Crystal record: Nb2VB3 (I4/mmm)

This crystal was built from VC (Fm-3m) by replacing C by O, then replacing O by N, then replacing N by B, then replacing 66.7% of the V by Nb in an ordered pattern. Its cell repeats the parent's along one axis only, so it is a superlattice, whose gap and energy can be far from those of a well-mixed alloy.

How was it computed?
We optimised the atoms and lattice with plane-wave LDA, keeping the symmetry. For comparison we relaxed it with the machine-learned potential PET-OMat-S.

Computing times, on virtual CPUs of a shared Intel Xeon (Granite Rapids) server
Method | k-points | One run
LDA | 10×10×10 | 36 s on 1 CPU
PET-OMat-S | n/a | under 1 s on 1 CPU
One run is the wall time to compute the 6-atom cell from scratch, at fixed geometry with those k-points, plus any analysis of its bands, orbitals and charges, which differs between methods.

The density of states is a broadened average over interpolated bands, and can be 20% or more from the value at the Fermi level itself.

What does the calculation predict?
Property | LDA | PET-OMat-S
Formation energy (eV/atom) | −0.497 | −0.484
Volume per atom (Å³) | 11.05 | 11.62
Bulk modulus (GPa) | 254 | 231
Density of states within 0.4 eV of E_F (states/eV per atom) | 0.25 | n/a
Shear modulus (GPa) | 158 | 127

It has no band gap in LDA, and the states at the Fermi level are mainly Nb d and V d.

What is known of its stability?
At 0 K, LDA finds no imaginary vibration at the zone centre.

Where are the atoms?
The crystal is tetragonal (I4/mmm). Its primitive cell in JSON:
{"lattice_angstrom": [[-3.1547, 0.0, 0.0], [0.0, 0.0, -3.1547], [1.5773, -6.6637, 1.5773]], "species": ["B", "B", "B", "Nb", "Nb", "V"], "fractional": [[0.8284, 0.8284, 0.6568], [0.1667, 0.1667, 0.3333], [0.5049, 0.5049, 0.0099], [0.0015, 0.0015, 0.003], [0.3319, 0.3319, 0.6637], [0.6667, 0.6667, 0.3333]]}